Relaxed structures: Cu2HgSnS4

In Cu2HgSnS4, one Sn atom in 5 was replaced by Se or Pt. All runs used one cell of 40 atoms, in which the atoms and the lattice relaxed.

Cu2HgSnS4 (I-42m), relaxed in r2SCAN+SOC:
{"group": "I-42m", "cell": {"a": 5.577, "c": 10.938}, "sites": [["Cu", "4d", 0, 0.5, 0.25], ["Hg", "2a", 0, 0, 0], ["S", "8i", 0.2407, 0.2407, 0.6408], ["Sn", "2b", 0, 0, 0.5]]}

Se substituting for Sn in Cu2HgSnS4 (I-42m), 1 in 5, relaxed in r2SCAN:
{"group": "I-4", "cell": {"a": 12.421, "c": 11.036}, "sites": [["Cu", "2c", 0, 0.5, 0.25], ["Cu", "2d", 0, 0.5, 0.75], ["Cu", "8g", 0.0988, 0.7987, 0.2465], ["Cu", "8g", 0.1014, 0.7983, 0.753], ["Hg", "2a", 0, 0, 0], ["Hg", "8g", 0.0959, 0.2863, 0.4946], ["S", "8g", 0.0473, 0.6493, 0.1384], ["S", "8g", 0.0473, 0.1402, 0.346], ["S", "8g", 0.0523, 0.158, 0.8622], ["S", "8g", 0.0539, 0.6486, 0.6399], ["S", "8g", 0.2456, 0.2539, 0.1393], ["Se", "2b", 0, 0, 0.5], ["Sn", "8g", 0.099, 0.3029, 0.0015]]}

Se substituting for Sn in Cu2HgSnS4 (I-42m), 1 in 5, relaxed in PBEsol:
{"group": "I-4", "cell": {"a": 12.309, "c": 10.964}, "sites": [["Cu", "2c", 0, 0.5, 0.25], ["Cu", "2d", 0, 0.5, 0.75], ["Cu", "8g", 0.0996, 0.7993, 0.247], ["Cu", "8g", 0.1006, 0.7981, 0.7523], ["Hg", "2a", 0, 0, 0], ["Hg", "8g", 0.0969, 0.2881, 0.4952], ["S", "8g", 0.0474, 0.1407, 0.347], ["S", "8g", 0.0487, 0.6493, 0.1408], ["S", "8g", 0.0517, 0.1563, 0.86], ["S", "8g", 0.0526, 0.6489, 0.6415], ["S", "8g", 0.2466, 0.2529, 0.1415], ["Se", "2b", 0, 0, 0.5], ["Sn", "8g", 0.0989, 0.3026, 0.0015]]}

Se substituting for Sn in Cu2HgSnS4 (I-42m), 1 in 5, relaxed in r2SCAN+SOC:
{"group": "I-4", "cell": {"a": 12.398, "c": 11.038}, "sites": [["Cu", "2c", 0, 0.5, 0.25], ["Cu", "2d", 0, 0.5, 0.75], ["Cu", "8g", 0.0988, 0.7987, 0.2465], ["Cu", "8g", 0.1014, 0.7983, 0.753], ["Hg", "2a", 0, 0, 0], ["Hg", "8g", 0.096, 0.2866, 0.4947], ["S", "8g", 0.0476, 0.1409, 0.3465], ["S", "8g", 0.0476, 0.6492, 0.1381], ["S", "8g", 0.0522, 0.1575, 0.8624], ["S", "8g", 0.0535, 0.6488, 0.6396], ["S", "8g", 0.2461, 0.2538, 0.139], ["Se", "2b", 0, 0, 0.5], ["Sn", "8g", 0.0991, 0.3028, 0.0015]]}

Pt substituting for Sn in Cu2HgSnS4 (I-42m), 1 in 5, relaxed in r2SCAN:
{"group": "I-4", "cell": {"a": 12.347, "c": 11.012}, "sites": [["Cu", "2c", 0, 0.5, 0.25], ["Cu", "2d", 0, 0.5, 0.75], ["Cu", "8g", 0.0962, 0.8011, 0.2481], ["Cu", "8g", 0.1021, 0.7997, 0.7526], ["Hg", "2a", 0, 0, 0], ["Hg", "8g", 0.096, 0.2819, 0.4885], ["Pt", "2b", 0, 0, 0.5], ["S", "8g", 0.0444, 0.1285, 0.3529], ["S", "8g", 0.0481, 0.6505, 0.1402], ["S", "8g", 0.0519, 0.6498, 0.6384], ["S", "8g", 0.0522, 0.1587, 0.8625], ["S", "8g", 0.2461, 0.7461, 0.36], ["Sn", "8g", 0.0993, 0.3039, 0.002]]}

Pt substituting for Sn in Cu2HgSnS4 (I-42m), 1 in 5, relaxed in PBEsol:
{"group": "I-4", "cell": {"a": 12.243, "c": 10.934}, "sites": [["Cu", "2c", 0, 0.5, 0.25], ["Cu", "2d", 0, 0.5, 0.75], ["Cu", "8g", 0.0961, 0.8014, 0.2497], ["Cu", "8g", 0.1021, 0.8003, 0.7516], ["Hg", "2a", 0, 0, 0], ["Hg", "8g", 0.097, 0.286, 0.4901], ["Pt", "2b", 0, 0, 0.5], ["S", "8g", 0.0451, 0.1307, 0.3556], ["S", "8g", 0.0487, 0.6508, 0.1427], ["S", "8g", 0.0512, 0.6503, 0.6407], ["S", "8g", 0.0515, 0.1563, 0.8592], ["S", "8g", 0.2468, 0.7474, 0.3579], ["Sn", "8g", 0.0995, 0.3028, 0.0012]]}

Pt substituting for Sn in Cu2HgSnS4 (I-42m), 1 in 5, relaxed in r2SCAN+SOC:
{"group": "I-4", "cell": {"a": 12.329, "c": 11.01}, "sites": [["Cu", "2c", 0, 0.5, 0.25], ["Cu", "2d", 0, 0.5, 0.75], ["Cu", "8g", 0.0961, 0.801, 0.2485], ["Cu", "8g", 0.1022, 0.8, 0.7523], ["Hg", "2a", 0, 0, 0], ["Hg", "8g", 0.0962, 0.2831, 0.4891], ["Pt", "2b", 0, 0, 0.5], ["S", "8g", 0.0448, 0.1298, 0.3543], ["S", "8g", 0.0482, 0.6505, 0.1399], ["S", "8g", 0.0518, 0.6499, 0.6383], ["S", "8g", 0.052, 0.158, 0.8624], ["S", "8g", 0.2462, 0.7465, 0.3603], ["Sn", "8g", 0.0994, 0.3035, 0.0017]]}
